Relaxed structures: CoAgAl4

In CoAgAl4, one Co atom in 4 was replaced by Zn, Ga or Pd. All runs used one cell of 24 atoms, in which the atoms and the lattice relaxed.

Zn substituting for Co in CoAgAl4 (R-3m), 1 in 4, relaxed in PBE:
{"group": "R-3m", "cell": {"a": 8.325, "c": 20.848}, "sites": [["Ag", "3b", 0, 0, 0.5], ["Ag", "9d", 0, 0.5, 0.5], ["Al", "6c", 0, 0, 0.121], ["Al", "6c", 0, 0, 0.3687], ["Al", "18h", 0.002, 0.501, 0.1132], ["Al", "18h", 0.0184, 0.5092, 0.3675], ["Co", "9e", 0, 0.5, 0], ["Zn", "3a", 0, 0, 0]]}

Ga substituting for Co in CoAgAl4 (R-3m), 1 in 4, relaxed in PBE:
{"group": "R-3m", "cell": {"a": 8.359, "c": 20.781}, "sites": [["Ag", "3b", 0, 0, 0.5], ["Ag", "9d", 0, 0.5, 0.5], ["Al", "6c", 0, 0, 0.1235], ["Al", "6c", 0, 0, 0.3694], ["Al", "18h", 0.0035, 0.5018, 0.1136], ["Al", "18h", 0.0219, 0.5109, 0.3675], ["Co", "9e", 0, 0.5, 0], ["Ga", "3a", 0, 0, 0]]}

Pd substituting for Co in CoAgAl4 (R-3m), 1 in 4, relaxed in PBE:
{"group": "R-3m", "cell": {"a": 8.331, "c": 20.783}, "sites": [["Ag", "3b", 0, 0, 0.5], ["Ag", "9d", 0, 0.5, 0.5], ["Al", "6c", 0, 0, 0.12], ["Al", "6c", 0, 0, 0.368], ["Al", "18h", 0.002, 0.501, 0.1136], ["Al", "18h", 0.0143, 0.5072, 0.3664], ["Co", "9e", 0, 0.5, 0], ["Pd", "3a", 0, 0, 0]]}
